Orthorhombic AgCu2PTe4 from first principles

This crystal was built from AgCu2PS4 (I-42m) by replacing S by Te, then rearranging the P and Cu atoms into a pattern of space group Aem2.

How was it computed?
VASP relaxed the cell in r2SCAN, with PBE PAW potentials (P, Cu, Ag, Te), a 500 eV cutoff, Gaussian smearing of 0.1 eV. A copy was also relaxed with PBEsol (VASP) and the machine-learned potential PET-OMat-S.

Computing times, on virtual CPUs of a shared Intel Xeon server
Method | k-points | One run
r2SCAN (VASP) | 5×5×4 | not given
r2SCAN (GPAW) | 5×5×4 | 17 min on 8 CPUs
PBEsol (VASP) | 5×5×4 | not given
TASK (VASP) | 5×5×4 | not given
HSE06 (VASP) | 3×3×2 | not given
sX-LDA (VASP) | 3×3×2 | not given
PET-OMat-S | n/a | under 1 s on 1 CPU
One run is the wall time to compute the 16-atom cell from scratch, at fixed geometry with those k-points, plus any analysis of its bands, orbitals and charges, which differs between methods.

The formation energy's elemental references include orthorhombic P. The density of states is a broadened average over interpolated bands, and can be 20% or more from the value at the Fermi level itself.

Where are the atoms?
{"space_group": "Aem2 (No. 39)", "abc_angstrom": [8.346, 9.114, 11.373], "angles": [90, 90, 90], "sites": [["Cu", "4c", 0.2593, 0.25, 0.2517], ["Te", "8d", 0.2498, 0.0151, 0.3742], ["Te", "4c", 0.4925, 0.25, 0.1074], ["Te", "4c", 0.0159, 0.25, 0.1198], ["P", "4b", 0.5, 0, 0.0013], ["Cu", "4a", 0, 0, 0.0128], ["Ag", "4c", 0.2498, 0.25, 0.7587]]}

What is known of its stability?
At 0 K, PET-OMat-S finds no imaginary vibration at the zone centre. In r2SCAN another ordering, of space group Fmm2, lies 63 meV/atom lower.

What does the calculation predict?
Property | r2SCAN | PBEsol | PET-OMat-S
Formation energy (eV/atom) | 0.022 | 0.077 | 0.027
Volume per atom (Å³) | 27.03 | 26.24 | 27.59
Bulk modulus (GPa) | n/a | n/a | 47
Density of states within 0.4 eV of E_F (states/eV per atom) | 0.46 | 0.46 | n/a

It has no band gap in r2SCAN, and the states at the Fermi level are mainly Te p and Cu d.